Relaxed structures: Pt2Au3Ag2

Films of Pt2Au3Ag2 were cut with (001) or (100) faces. Each has the bulk's composition, and bare surfaces. Indices refer to the conventional cell of the ordered crystal (C2/m). The in-plane lattice was held at the bulk's, and all atoms relaxed.

Pt2Au3Ag2 (C2/m), relaxed in PBEsol:
{"group": "C2/m", "cell": {"a": 9.517, "b": 2.814, "c": 8.547, "beta": 96.14}, "sites": [["Ag", "4i", 0.0756, 0.5, 0.2864], ["Au", "2a", 0, 0, 0], ["Au", "4i", 0.1426, 0, 0.5802], ["Pt", "4i", 0.2133, 0.5, 0.864]]}

The (001) surface of Pt2Au3Ag2 (C2/m), 17.0 Å film, relaxed in r2SCAN:
14
Lattice="2.833 0 0 -1.4165 4.8172 0 0 0 28.6138" pbc="T T F"
Au 1.417 4.079 6.535
Ag 1.417 1.468 7.507
Pt 0 3.548 8.878
Au 0 0.914 10.008
Pt 1.417 3.086 11.186
Ag 1.417 0.433 12.475
Au 0 2.662 13.604
Au 0 0.079 15.01
Ag 1.417 2.308 16.138
Pt 0 4.472 17.428
Au 0 1.828 18.606
Pt 1.417 4.011 19.736
Ag 1.417 1.273 21.106
Au 0 3.48 22.079

The (001) surface of Pt2Au3Ag2 (C2/m), 17.0 Å film, relaxed in PBEsol:
14
Lattice="2.8135 0 0 -1.4068 4.7589 0 0 0 28.6138" pbc="T T F"
Au 1.407 4.004 6.593
Ag 1.407 1.424 7.575
Pt 0 3.494 8.92
Au 0 0.897 10.048
Pt 1.407 3.049 11.222
Ag 1.407 0.437 12.489
Au 0 2.635 13.626
Au 0 0.073 14.987
Ag 1.407 2.271 16.124
Pt 0 4.419 17.392
Au 0 1.812 18.566
Pt 1.407 3.974 19.693
Ag 1.407 1.284 21.039
Au 0 3.463 22.021

The (100) surface of Pt2Au3Ag2 (C2/m), 9.5 Å film, relaxed in r2SCAN:
14
Lattice="2.833 0 0 0 8.629 0 0 0 21.7641" pbc="T T F"
Pt 0 1.038 6.714
Au 1.417 3.329 7.089
Ag 0 5.684 7.641
Au 1.417 8.023 8.369
Ag 0 1.857 9.306
Au 1.417 4.387 9.838
Pt 0 6.773 10.461
Pt 1.417 0.331 11.303
Au 0 2.717 11.926
Ag 1.417 5.247 12.458
Au 0 7.71 13.395
Ag 1.417 1.421 14.123
Au 0 3.775 14.675
Pt 1.417 6.066 15.05

The (100) surface of Pt2Au3Ag2 (C2/m), 9.5 Å film, relaxed in PBEsol:
14
Lattice="2.8135 0 0 0 8.5469 0 0 0 21.7641" pbc="T T F"
Pt 0 1.03 6.742
Au 1.407 3.306 7.146
Ag 0 5.639 7.713
Au 1.407 7.964 8.415
Ag 0 1.845 9.312
Au 1.407 4.325 9.856
Pt 0 6.697 10.478
Pt 1.407 0.34 11.287
Au 0 2.712 11.908
Ag 1.407 5.192 12.452
Au 0 7.62 13.349
Ag 1.407 1.398 14.051
Au 0 3.731 14.619
Pt 1.407 6.007 15.022
